Orthorhombic TaTiC from first principles

TaTiC was modelled from ZrTiC (Pmmn) by replacing Zr by Ta.

How was it computed?
We optimised the atoms and lattice with plane-wave r2SCAN in our DFT code, keeping the symmetry. For comparison we relaxed it with PBEsol (our DFT code).

Computing times, on virtual CPUs of a shared AMD EPYC server
Method | k-points | One run
r2SCAN (our DFT code) | 11×9×6 | 39 s on 1 CPU
PBEsol (our DFT code) | 11×9×6 | 22 s on 1 CPU
SCAN+rVV10 (VASP) | 11×9×6 | not given
r2SCAN+rVV10 (VASP) | 11×9×6 | not given
HSE06 (our DFT code) | 9×7×5 | 71 s on 2 CPUs
PBEsol+DMFT (w2dynamics) | 12×8×6 | not given
One run is the wall time to compute the 6-atom cell from scratch, at fixed geometry with those k-points, plus any analysis of its bands, orbitals and charges, which differs between methods. DMFT's k-points and times are for primitive cells, which can have fewer atoms, and one run covers its bands and all the iterations of its loop.

The formation energy's elemental references include diamond-cubic C. The plasma energy is the unscreened one, from the bands' slopes on the Fermi surface, which was sampled on a fine grid of its own, and not on the k-mesh. It is not the plasmon's energy, which is shifted by transitions between bands. Among metals that have been measured, Drude fits to optical data mostly come within 10% of such values for simple and noble metals. They are up to about 40% lower for transition metals and their compounds, and lower still for strongly correlated ones. The mean over directions is a root mean square. Spin-orbit coupling can matter with Ta: in tests on metals with 5d elements, it lowered the plasma energy by 5% typically and 17% at most. The product ρλ of resistivity and mean free path follows from the Fermi surface alone, which was sampled on a fine grid of its own, and not on the k-mesh. It assumes one mean free path λ for all electrons, and gives neither ρ nor λ by itself. The smaller it is, the less resistivity a thin film's or wire's surfaces add. As a guide to real films it is rough: among metals that have been measured, fits to resistivity against thickness match it for some, and are larger for most, at times tenfold. The mean over directions is a harmonic one. Spin-orbit coupling can matter with Ta: in tests on W and Pt, it raised ρλ by 10 to 25%.

Where are the atoms?
The crystal is orthorhombic (Pmmn). Its primitive cell in extended XYZ format, in Å:
6
Lattice="3.0637 0 0 0 4.2711 0 0 0 6.1516" pbc="T T T"
C 0 2.136 3.869
C 1.532 0 2.283
Ti 0 0 3.733
Ti 1.532 2.136 2.419
Ta 0 0 0.769
Ta 1.532 2.136 5.383

What does the calculation predict?
Formation energy (eV/atom): r2SCAN gives −0.677, PBEsol gives −0.617
Volume per atom (Å³): r2SCAN gives 13.42, PBEsol gives 13.14
Drude plasma energy (mean over directions), in eV: r2SCAN gives 4.21, PBEsol gives 4.25
Resistivity times mean free path, ρλ (mean over directions), in 10⁻¹⁶ Ω m²: r2SCAN gives 11.5, PBEsol gives 11.2

It has no band gap in r2SCAN, and the states at the Fermi level are mainly Ta d and Ti d. It has none in HSE06 either. Dynamical mean-field theory (PBEsol+DMFT in w2dynamics; U = 3.7 eV and J = 0.57 eV on Ti d) describes the paramagnet at 600 K. Such results depend on U and J. The paramagnet is a Fermi liquid. It has a mass enhancement of 1.0 and no large unscreened d moment.

What is known of its stability?
At 0 K, PBEsol finds an imaginary vibration in a supercell of 144 atoms, which may only come from too few k-points, though PBEsol in the program VASP finds no imaginary vibration at the zone centre.